Relaxed structures: MnS

Shear strain was applied to MnS between [100] and [010]. The strain is the decrease of the right angle between them, in hundredths of a radian. Only the atoms relaxed in the strained cells.

MnS (Cmc21), +1.5% shear strain between [100] and [010], spin-polarized, relaxed in PBEsol (VASP):
{"group": "P2_1", "cell": {"a": 3.708, "b": 6.321, "c": 3.758, "beta": 118.54}, "sites": [["Mn", "2a", 0.3302, 0.9966, 0.6698], ["S", "2a", 0.3368, 0.6284, 0.6704]]}

MnS (Cmc21), +3% shear strain between [100] and [010], spin-polarized, relaxed in PBEsol (VASP):
{"group": "P2_1", "cell": {"a": 3.684, "b": 6.321, "c": 3.782, "beta": 118.55}, "sites": [["Mn", "2a", 0.3301, 0.9966, 0.6698], ["S", "2a", 0.3405, 0.6284, 0.6737]]}

MnS (Cmc21), +4.5% shear strain between [100] and [010], spin-polarized, relaxed in PBEsol (VASP):
{"group": "P2_1", "cell": {"a": 3.659, "b": 6.321, "c": 3.807, "beta": 118.56}, "sites": [["Mn", "2a", 0.33, 0.4967, 0.6698], ["S", "2a", 0.3443, 0.1283, 0.6772]]}
